Relaxed structures: C10H5Cl2NO2

Hydrostatic pressure was applied to C10H5Cl2NO2. The atoms and the lattice relaxed at each pressure.

C10H5Cl2NO2 (P-1), relaxed in HSE06+D3 (VASP):
{"group": "P-1", "cell": {"a": 7.575, "b": 8.256, "c": 8.754, "alpha": 74.47, "beta": 87.34, "gamma": 63.5}, "sites": [["C", "2i", 0.0564, 0.7192, 0.3464], ["C", "2i", 0.0752, 0.6426, 0.2227], ["C", "2i", 0.1637, 0.6753, 0.6219], ["C", "2i", 0.1729, 0.6046, 0.4903], ["C", "2i", 0.2083, 0.452, 0.2428], ["C", "2i", 0.2817, 0.5614, 0.7584], ["C", "2i", 0.3038, 0.4134, 0.5016], ["C", "2i", 0.4097, 0.3712, 0.7699], ["C", "2i", 0.4214, 0.2949, 0.646], ["C", "2i", 0.4468, 0.9093, 0.3391], ["Cl", "2i", 0.0563, 0.2263, 0.9575], ["Cl", "2i", 0.4547, 0.7671, 0.052], ["H", "2i", 0.0455, 0.1351, 0.6647], ["H", "2i", 0.0601, 0.82, 0.6137], ["H", "2i", 0.2233, 0.3893, 0.1457], ["H", "2i", 0.2765, 0.6144, 0.8597], ["H", "2i", 0.4578, 0.1341, 0.3528], ["N", "2i", 0.3184, 0.3427, 0.3755], ["O", "2i", 0.2673, 0.9757, 0.3315], ["O", "2i", 0.4522, 0.9954, 0.6633]]}

C10H5Cl2NO2 (P-1), relaxed in rVV10 (our DFT code):
{"group": "P-1", "cell": {"a": 7.378, "b": 8.101, "c": 8.647, "alpha": 72.65, "beta": 86.31, "gamma": 65.28}, "sites": [["C", "2i", 0.0545, 0.7272, 0.3411], ["C", "2i", 0.0723, 0.6497, 0.2161], ["C", "2i", 0.1636, 0.6811, 0.6219], ["C", "2i", 0.1712, 0.6105, 0.4887], ["C", "2i", 0.2046, 0.4573, 0.2375], ["C", "2i", 0.2831, 0.565, 0.7621], ["C", "2i", 0.3019, 0.4161, 0.5025], ["C", "2i", 0.4094, 0.3727, 0.7756], ["C", "2i", 0.4194, 0.2947, 0.6509], ["C", "2i", 0.4516, 0.9127, 0.3302], ["Cl", "2i", 0.0615, 0.2146, 0.9706], ["Cl", "2i", 0.4542, 0.77, 0.039], ["H", "2i", 0.0469, 0.1252, 0.6721], ["H", "2i", 0.0601, 0.8273, 0.6128], ["H", "2i", 0.2191, 0.3942, 0.1395], ["H", "2i", 0.2794, 0.6184, 0.8642], ["H", "2i", 0.4632, 0.1402, 0.3521], ["N", "2i", 0.3164, 0.3453, 0.3741], ["O", "2i", 0.2684, 0.9829, 0.3114], ["O", "2i", 0.441, 0.9915, 0.6626]]}

C10H5Cl2NO2 (P-1), relaxed in r2SCAN+D3(BJ) (our DFT code):
{"group": "P-1", "cell": {"a": 7.404, "b": 8.091, "c": 8.665, "alpha": 72.31, "beta": 85.85, "gamma": 65.24}, "sites": [["C", "2i", 0.0578, 0.7223, 0.3426], ["C", "2i", 0.0751, 0.6444, 0.2194], ["C", "2i", 0.1664, 0.6776, 0.6201], ["C", "2i", 0.1736, 0.6066, 0.4888], ["C", "2i", 0.2065, 0.4525, 0.2415], ["C", "2i", 0.2849, 0.5624, 0.7589], ["C", "2i", 0.3029, 0.4129, 0.503], ["C", "2i", 0.4106, 0.3707, 0.7727], ["C", "2i", 0.4201, 0.2925, 0.6498], ["C", "2i", 0.4517, 0.9142, 0.3315], ["Cl", "2i", 0.0574, 0.2219, 0.9648], ["Cl", "2i", 0.4541, 0.7698, 0.0444], ["H", "2i", 0.0421, 0.1305, 0.671], ["H", "2i", 0.0644, 0.8234, 0.6105], ["H", "2i", 0.2208, 0.3891, 0.1449], ["H", "2i", 0.2815, 0.6156, 0.8598], ["H", "2i", 0.4625, 0.1386, 0.3548], ["N", "2i", 0.3168, 0.342, 0.3767], ["O", "2i", 0.2712, 0.9837, 0.3124], ["O", "2i", 0.4429, 0.9913, 0.6604]]}

C10H5Cl2NO2 (P-1), at 1 GPa, relaxed in HSE06+D3 (VASP):
{"group": "P-1", "cell": {"a": 7.353, "b": 7.914, "c": 8.631, "alpha": 72.73, "beta": 86.78, "gamma": 65.44}, "sites": [["C", "2i", 0.0511, 0.7316, 0.3404], ["C", "2i", 0.0708, 0.6526, 0.2163], ["C", "2i", 0.1583, 0.6876, 0.62], ["C", "2i", 0.1678, 0.6147, 0.4879], ["C", "2i", 0.2055, 0.4576, 0.2397], ["C", "2i", 0.2776, 0.5716, 0.7597], ["C", "2i", 0.2999, 0.4189, 0.5026], ["C", "2i", 0.4057, 0.3763, 0.7748], ["C", "2i", 0.4169, 0.2971, 0.651], ["C", "2i", 0.4545, 0.9132, 0.3296], ["Cl", "2i", 0.0606, 0.2145, 0.968], ["Cl", "2i", 0.4599, 0.7647, 0.0423], ["H", "2i", 0.0524, 0.1192, 0.6734], ["H", "2i", 0.0529, 0.8352, 0.6104], ["H", "2i", 0.2218, 0.3925, 0.1427], ["H", "2i", 0.2726, 0.6267, 0.8611], ["H", "2i", 0.4656, 0.1425, 0.3536], ["N", "2i", 0.3164, 0.3466, 0.3757], ["O", "2i", 0.2727, 0.9839, 0.3098], ["O", "2i", 0.4403, 0.9895, 0.6624]]}

C10H5Cl2NO2 (P-1), at 1 GPa, relaxed in rVV10 (our DFT code):
{"group": "P-1", "cell": {"a": 7.235, "b": 7.864, "c": 8.552, "alpha": 71.62, "beta": 85.44, "gamma": 66.41}, "sites": [["C", "2i", 0.05, 0.7363, 0.3386], ["C", "2i", 0.0684, 0.6566, 0.2131], ["C", "2i", 0.1592, 0.6907, 0.6216], ["C", "2i", 0.1669, 0.6182, 0.4879], ["C", "2i", 0.2017, 0.4609, 0.2356], ["C", "2i", 0.2796, 0.5733, 0.763], ["C", "2i", 0.2985, 0.4204, 0.5027], ["C", "2i", 0.4062, 0.3772, 0.7777], ["C", "2i", 0.4158, 0.297, 0.6529], ["C", "2i", 0.4575, 0.9149, 0.3262], ["Cl", "2i", 0.0649, 0.2069, 0.9756], ["Cl", "2i", 0.4583, 0.7676, 0.0346], ["H", "2i", 0.0529, 0.1137, 0.6754], ["H", "2i", 0.0546, 0.8392, 0.6121], ["H", "2i", 0.2169, 0.3957, 0.1376], ["H", "2i", 0.2761, 0.6283, 0.8654], ["H", "2i", 0.4675, 0.1472, 0.3522], ["N", "2i", 0.3142, 0.3482, 0.3736], ["O", "2i", 0.273, 0.9876, 0.3023], ["O", "2i", 0.433, 0.9871, 0.6626]]}

C10H5Cl2NO2 (P-1), at 1 GPa, relaxed in r2SCAN+D3(BJ) (our DFT code):
{"group": "P-1", "cell": {"a": 7.239, "b": 7.843, "c": 8.541, "alpha": 71.15, "beta": 84.95, "gamma": 66.42}, "sites": [["C", "2i", 0.053, 0.7326, 0.3386], ["C", "2i", 0.0707, 0.6524, 0.2147], ["C", "2i", 0.1622, 0.6881, 0.6193], ["C", "2i", 0.1692, 0.6151, 0.4871], ["C", "2i", 0.203, 0.4568, 0.2381], ["C", "2i", 0.2819, 0.5713, 0.7598], ["C", "2i", 0.2992, 0.4176, 0.5028], ["C", "2i", 0.4076, 0.3755, 0.7752], ["C", "2i", 0.4163, 0.2947, 0.652], ["C", "2i", 0.4578, 0.9169, 0.3268], ["Cl", "2i", 0.0614, 0.2124, 0.9724], ["Cl", "2i", 0.4578, 0.7673, 0.0388], ["H", "2i", 0.0479, 0.1173, 0.6764], ["H", "2i", 0.059, 0.8364, 0.6091], ["H", "2i", 0.218, 0.3913, 0.1413], ["H", "2i", 0.2792, 0.6261, 0.8611], ["H", "2i", 0.4667, 0.1462, 0.3541], ["N", "2i", 0.3141, 0.3452, 0.3754], ["O", "2i", 0.2757, 0.9891, 0.3022], ["O", "2i", 0.4345, 0.9864, 0.6611]]}

C10H5Cl2NO2 (P-1), at 2 GPa, relaxed in HSE06+D3 (VASP):
{"group": "P-1", "cell": {"a": 7.257, "b": 7.743, "c": 8.517, "alpha": 71.61, "beta": 85.67, "gamma": 66.12}, "sites": [["C", "2i", 0.0457, 0.7394, 0.3367], ["C", "2i", 0.0657, 0.6586, 0.2121], ["C", "2i", 0.1538, 0.696, 0.6185], ["C", "2i", 0.1631, 0.6215, 0.4859], ["C", "2i", 0.2016, 0.4609, 0.2364], ["C", "2i", 0.2747, 0.5794, 0.7591], ["C", "2i", 0.2962, 0.423, 0.5015], ["C", "2i", 0.4036, 0.3811, 0.7753], ["C", "2i", 0.4139, 0.2997, 0.6514], ["C", "2i", 0.4588, 0.9143, 0.3272], ["Cl", "2i", 0.0661, 0.2077, 0.9743], ["Cl", "2i", 0.4611, 0.761, 0.0399], ["H", "2i", 0.0471, 0.8454, 0.6087], ["H", "2i", 0.059, 0.1094, 0.6778], ["H", "2i", 0.2182, 0.3941, 0.1391], ["H", "2i", 0.2704, 0.6359, 0.8606], ["H", "2i", 0.4674, 0.1482, 0.3524], ["N", "2i", 0.3135, 0.3494, 0.3736], ["O", "2i", 0.2761, 0.9867, 0.3045], ["O", "2i", 0.4351, 0.986, 0.6632]]}

C10H5Cl2NO2 (P-1), at 2 GPa, relaxed in rVV10 (our DFT code):
{"group": "P-1", "cell": {"a": 7.16, "b": 7.706, "c": 8.474, "alpha": 70.81, "beta": 84.54, "gamma": 66.94}, "sites": [["C", "2i", 0.0456, 0.7437, 0.3357], ["C", "2i", 0.0645, 0.6619, 0.2102], ["C", "2i", 0.1546, 0.699, 0.6201], ["C", "2i", 0.1627, 0.6247, 0.4861], ["C", "2i", 0.1986, 0.4635, 0.2335], ["C", "2i", 0.2762, 0.5808, 0.762], ["C", "2i", 0.2953, 0.4243, 0.5017], ["C", "2i", 0.4036, 0.3819, 0.7776], ["C", "2i", 0.4129, 0.2995, 0.6529], ["C", "2i", 0.4616, 0.9159, 0.3246], ["Cl", "2i", 0.0689, 0.2013, 0.9797], ["Cl", "2i", 0.4606, 0.7641, 0.0336], ["H", "2i", 0.0486, 0.8491, 0.6106], ["H", "2i", 0.0584, 0.1043, 0.6789], ["H", "2i", 0.2142, 0.3963, 0.1356], ["H", "2i", 0.2728, 0.6374, 0.8643], ["H", "2i", 0.4691, 0.1527, 0.3517], ["N", "2i", 0.3119, 0.3504, 0.3723], ["O", "2i", 0.2766, 0.9902, 0.2985], ["O", "2i", 0.4282, 0.9839, 0.6631]]}

C10H5Cl2NO2 (P-1), at 2 GPa, relaxed in r2SCAN+D3(BJ) (our DFT code):
{"group": "P-1", "cell": {"a": 7.136, "b": 7.691, "c": 8.457, "alpha": 70.44, "beta": 84.22, "gamma": 67.05}, "sites": [["C", "2i", 0.0493, 0.7394, 0.3359], ["C", "2i", 0.0673, 0.6574, 0.2117], ["C", "2i", 0.1585, 0.6952, 0.6186], ["C", "2i", 0.1657, 0.6209, 0.4858], ["C", "2i", 0.2002, 0.4594, 0.2359], ["C", "2i", 0.2794, 0.5775, 0.76], ["C", "2i", 0.2965, 0.4209, 0.5022], ["C", "2i", 0.4057, 0.3791, 0.7762], ["C", "2i", 0.4139, 0.2967, 0.6528], ["C", "2i", 0.4615, 0.9181, 0.3247], ["Cl", "2i", 0.0647, 0.2068, 0.9771], ["Cl", "2i", 0.4595, 0.7649, 0.0363], ["H", "2i", 0.0526, 0.1087, 0.6797], ["H", "2i", 0.0541, 0.8451, 0.6083], ["H", "2i", 0.2154, 0.3922, 0.1389], ["H", "2i", 0.2769, 0.6336, 0.8616], ["H", "2i", 0.4689, 0.151, 0.3536], ["N", "2i", 0.3121, 0.3472, 0.3742], ["O", "2i", 0.2783, 0.9921, 0.2974], ["O", "2i", 0.4293, 0.9836, 0.6615]]}

C10H5Cl2NO2 (P-1), at 3 GPa, relaxed in HSE06+D3 (VASP):
{"group": "P-1", "cell": {"a": 7.152, "b": 7.635, "c": 8.435, "alpha": 70.96, "beta": 84.93, "gamma": 66.7}, "sites": [["C", "2i", 0.0434, 0.7437, 0.3349], ["C", "2i", 0.0631, 0.6619, 0.2097], ["C", "2i", 0.1523, 0.7001, 0.6185], ["C", "2i", 0.1611, 0.6249, 0.4851], ["C", "2i", 0.1991, 0.4626, 0.2343], ["C", "2i", 0.2743, 0.5827, 0.7598], ["C", "2i", 0.2945, 0.4248, 0.501], ["C", "2i", 0.403, 0.3826, 0.7763], ["C", "2i", 0.4126, 0.3004, 0.652], ["C", "2i", 0.4613, 0.9158, 0.3257], ["Cl", "2i", 0.0684, 0.2036, 0.9782], ["Cl", "2i", 0.4616, 0.7609, 0.0376], ["H", "2i", 0.0452, 0.8505, 0.6088], ["H", "2i", 0.0617, 0.1039, 0.68], ["H", "2i", 0.2154, 0.3948, 0.1368], ["H", "2i", 0.2708, 0.6399, 0.8616], ["H", "2i", 0.469, 0.1521, 0.3518], ["N", "2i", 0.3117, 0.3506, 0.3725], ["O", "2i", 0.2773, 0.9893, 0.3011], ["O", "2i", 0.4309, 0.9835, 0.6635]]}

C10H5Cl2NO2 (P-1), at 3 GPa, relaxed in rVV10 (our DFT code):
{"group": "P-1", "cell": {"a": 7.087, "b": 7.604, "c": 8.408, "alpha": 70.24, "beta": 83.9, "gamma": 67.42}, "sites": [["C", "2i", 0.0433, 0.7478, 0.3335], ["C", "2i", 0.0623, 0.6648, 0.2077], ["C", "2i", 0.1526, 0.703, 0.6194], ["C", "2i", 0.1606, 0.6281, 0.4849], ["C", "2i", 0.1966, 0.4648, 0.2313], ["C", "2i", 0.2751, 0.5843, 0.7618], ["C", "2i", 0.2935, 0.4261, 0.5008], ["C", "2i", 0.4025, 0.3836, 0.7778], ["C", "2i", 0.4114, 0.3004, 0.6527], ["C", "2i", 0.4641, 0.9171, 0.324], ["Cl", "2i", 0.0708, 0.1979, 0.9835], ["Cl", "2i", 0.4615, 0.7636, 0.0324], ["H", "2i", 0.046, 0.8541, 0.61], ["H", "2i", 0.0611, 0.099, 0.6816], ["H", "2i", 0.2121, 0.3966, 0.1333], ["H", "2i", 0.2722, 0.6416, 0.8643], ["H", "2i", 0.4698, 0.157, 0.3511], ["N", "2i", 0.3104, 0.3515, 0.3708], ["O", "2i", 0.2783, 0.9921, 0.297], ["O", "2i", 0.4248, 0.9812, 0.6635]]}

C10H5Cl2NO2 (P-1), at 3 GPa, relaxed in r2SCAN+D3(BJ) (our DFT code):
{"group": "P-1", "cell": {"a": 7.061, "b": 7.591, "c": 8.379, "alpha": 69.89, "beta": 83.51, "gamma": 67.45}, "sites": [["C", "2i", 0.0468, 0.7442, 0.3337], ["C", "2i", 0.0646, 0.6611, 0.209], ["C", "2i", 0.1567, 0.7, 0.618], ["C", "2i", 0.1634, 0.6248, 0.4847], ["C", "2i", 0.1975, 0.4613, 0.2335], ["C", "2i", 0.2784, 0.5815, 0.76], ["C", "2i", 0.2943, 0.4231, 0.5013], ["C", "2i", 0.4046, 0.3812, 0.7765], ["C", "2i", 0.4122, 0.2978, 0.6527], ["C", "2i", 0.4642, 0.9191, 0.324], ["Cl", "2i", 0.0672, 0.2024, 0.9811], ["Cl", "2i", 0.4606, 0.7641, 0.0348], ["H", "2i", 0.0518, 0.851, 0.6078], ["H", "2i", 0.0555, 0.1026, 0.6823], ["H", "2i", 0.2126, 0.393, 0.1362], ["H", "2i", 0.2768, 0.6383, 0.8619], ["H", "2i", 0.4698, 0.1551, 0.3526], ["N", "2i", 0.31, 0.3486, 0.3725], ["O", "2i", 0.2801, 0.994, 0.296], ["O", "2i", 0.4256, 0.9811, 0.6622]]}
